Relaxed structures: Ga2AlN3

A uniaxial stress strained Ga2AlN3 along [100]. Positive strain is tensile. Indices refer to the conventional cell of the ordered crystal (Cm). On the hexagonal axes of the simpler crystal in which Al and Ga aren't told apart, [100] is of the type <10-12>. The atoms and the rest of the lattice relaxed, so that the only stress is the imposed one.

Ga2AlN3 (Cm), -1.5% uniaxial strain along [100], relaxed in PBEsol (VASP):
{"group": "Cm", "cell": {"a": 11.446, "b": 3.168, "c": 7.526, "beta": 105.01}, "sites": [["Al", "2a", 0.055, 0, 0.6139], ["Al", "2a", 0.2208, 0.5, 0.9448], ["Ga", "2a", 0.112, 0, 0.2232], ["Ga", "2a", 0.2763, 0.5, 0.5579], ["Ga", "2a", 0.3886, 0, 0.279], ["Ga", "2a", 0.4443, 0, 0.8885], ["N", "2a", 0.0153, 0.5, 0.1512], ["N", "2a", 0.0723, 0.5, 0.7594], ["N", "2a", 0.1781, 0, 0.4875], ["N", "2a", 0.2363, 0, 0.0891], ["N", "2a", 0.3456, 0.5, 0.8218], ["N", "2a", 0.4054, 0.5, 0.4336]]}

Ga2AlN3 (Cm), +1.5% uniaxial strain along [100], relaxed in PBEsol (VASP):
{"group": "Cm", "cell": {"a": 11.794, "b": 3.15, "c": 7.46, "beta": 105.18}, "sites": [["Al", "2a", 0.0553, 0, 0.6127], ["Al", "2a", 0.221, 0.5, 0.9437], ["Ga", "2a", 0.1118, 0, 0.2215], ["Ga", "2a", 0.2765, 0.5, 0.5563], ["Ga", "2a", 0.3886, 0, 0.2775], ["Ga", "2a", 0.4443, 0, 0.8868], ["N", "2a", 0.0147, 0.5, 0.1519], ["N", "2a", 0.0726, 0.5, 0.7614], ["N", "2a", 0.1779, 0, 0.4884], ["N", "2a", 0.2364, 0, 0.0912], ["N", "2a", 0.3452, 0.5, 0.8227], ["N", "2a", 0.4058, 0.5, 0.4359]]}

Ga2AlN3 (Cm), +3% uniaxial strain along [100], relaxed in PBEsol (VASP):
{"group": "Cm", "cell": {"a": 11.969, "b": 3.143, "c": 7.426, "beta": 105.28}, "sites": [["Al", "2a", 0.0554, 0, 0.6121], ["Al", "2a", 0.2211, 0.5, 0.9431], ["Ga", "2a", 0.1117, 0, 0.2208], ["Ga", "2a", 0.2766, 0.5, 0.5555], ["Ga", "2a", 0.3886, 0, 0.2767], ["Ga", "2a", 0.4442, 0, 0.886], ["N", "2a", 0.0145, 0.5, 0.1523], ["N", "2a", 0.0726, 0.5, 0.7622], ["N", "2a", 0.1779, 0, 0.4889], ["N", "2a", 0.2364, 0, 0.0921], ["N", "2a", 0.3451, 0.5, 0.8234], ["N", "2a", 0.4059, 0.5, 0.4369]]}

Ga2AlN3 (Cm), +3% uniaxial strain along [100], other dimensions held, relaxed in PBEsol (VASP):
{"group": "Cm", "cell": {"a": 11.969, "b": 3.158, "c": 7.509, "beta": 105.52}, "sites": [["Al", "2a", 0.0555, 0, 0.6123], ["Al", "2a", 0.2212, 0.5, 0.9433], ["Ga", "2a", 0.1119, 0, 0.2212], ["Ga", "2a", 0.2767, 0.5, 0.556], ["Ga", "2a", 0.3888, 0, 0.2771], ["Ga", "2a", 0.4444, 0, 0.8866], ["N", "2a", 0.0144, 0.5, 0.1521], ["N", "2a", 0.0725, 0.5, 0.7619], ["N", "2a", 0.1777, 0, 0.4886], ["N", "2a", 0.2363, 0, 0.0917], ["N", "2a", 0.3449, 0.5, 0.8229], ["N", "2a", 0.4058, 0.5, 0.4364]]}
